TaWSe4 (C2/m)

The starting structure is that of WSe2 (P6_3/mmc), with 1/2 of the W replaced by Ta in one ordered arrangement.

How was it computed?
PBE+D3(BJ): plane-wave DFT (VASP), gave the structure

Computing times, on virtual CPUs of a shared server
Method | k-points | One run
PBE+D3(BJ) (VASP) | 9×6×9 | 4.3 min on 16 CPUs
One run is the wall time to compute the 12-atom cell from scratch, at fixed geometry with those k-points, plus any analysis of its bands, orbitals and charges, which differs between methods.

The density of states is a broadened average over interpolated bands, and can be 20% or more from the value at the Fermi level itself. The orbitals' densities at the program's own Fermi level add up to more than the PBE+D3(BJ) density of states. Two such values in three are over 10% too low, and some by half.

What does the calculation predict?
Property | PBE+D3(BJ)
Formation energy (eV/atom) | −0.668
Volume per atom (Å³) | 20.53
Density of states within 0.4 eV of E_F (states/eV per atom) | 0.45

It has no band gap in PBE+D3(BJ), and the states at the Fermi level are mainly W d, Ta d and Se p.

Where are the atoms?
The crystal is monoclinic (C2/m). Its primitive cell in POSCAR format:
TaWSe4
1.0
0 3.3548 0
-1.1868 0 5.6885
12.9637 -1.6774 -0.2473
Se Ta W
8 2 2
Direct
0.1926 0.8572 0.3852
0.4403 0.7693 0.8806
0.0575 0.7229 0.1151
0.3095 0.6389 0.619
0.6905 0.3611 0.381
0.9425 0.2771 0.8849
0.5597 0.2307 0.1194
0.8074 0.1428 0.6148
0.6251 0.9525 0.2502
0.3749 0.0475 0.7498
0.8749 0.5349 0.7498
0.1251 0.4651 0.2502